Computed properties of Zr2TiPt4Si4 (Immm)

Zr2TiPt4Si4 was built from Zr3Pt4Si4 (Immm) by replacing 33.3% of the Zr by Ti in an ordered pattern.

Method
We optimised the atoms and lattice with plane-wave r2SCAN in our DFT code, keeping the symmetry. For comparison we relaxed it with the hybrid HSE06 (our DFT code), PBEsol (our DFT code) and the machine-learned potential PET-OMat-S.

Computing times, on virtual CPUs of a shared AMD EPYC server
Method | k-points | One run
r2SCAN (our DFT code) | 7×7×7 | 89 s on 1 CPU
r2SCAN (VASP) | 7×7×7 | not given
PBEsol (our DFT code) | 7×7×7 | 60 s on 1 CPU
LAK (VASP) | 7×7×7 | not given
SCAN+rVV10 (VASP) | 7×7×7 | not given
HSE06 (our DFT code) | 7×7×7 | 55 s on 8 CPUs
HISS (our DFT code) | 7×7×7 | 65 s on 8 CPUs
PET-OMat-S | n/a | under 1 s on 1 CPU
One run is the wall time to compute the 11-atom cell from scratch, at fixed geometry with those k-points, plus any analysis of its bands, orbitals and charges, which differs between methods.

HSE06 tends to make a metal's bands too wide and its moments too large, so a GGA is often nearer to measurement. The density of states is a broadened average over interpolated bands, and can be 20% or more from the value at the Fermi level itself.

Structure
data_Zr2TiPt4Si4
_symmetry_space_group_name_H-M 'Immm'
_symmetry_Int_Tables_number 71
_cell_length_a 4.026
_cell_length_b 6.774
_cell_length_c 12.935
_cell_angle_alpha 90
_cell_angle_beta 90
_cell_angle_gamma 90
loop_
_atom_site_label
_atom_site_fract_x
_atom_site_fract_y
_atom_site_fract_z
Si1 0 0.1874 0.5
Si2 0 0 0.2082
Ti1 0 0 0
Zr1 0 0.5 0.1205
Pt1 0 0.2936 0.3266

Properties
Property | r2SCAN | HSE06 | PBEsol | PET-OMat-S
Formation energy (eV/atom) | −0.991 | −1.087 | −0.987 | −0.925
Volume per atom (Å³) | 16.04 | 15.90 | 15.80 | 16.26
Bulk modulus (GPa) | 195 | n/a | 198 | 179
Density of states within 0.4 eV of E_F (states/eV per atom) | 0.33 | 0.18 | 0.40 | n/a
Shear modulus (GPa) | 92 | n/a | 90 | 77
Debye temperature from elasticity (K) | 388 | n/a | 383 | 357

It has no band gap in r2SCAN, and the states at the Fermi level are mainly Ti d, Zr d and Pt d. It has none in HSE06 or HISS either.

Stability
At 0 K, PBEsol finds no imaginary vibration at the zone centre. Its r2SCAN energy of mixing from Zr3Pt4Si4 and Ti3Pt4Si4 in the Immm structure is +43 meV/atom.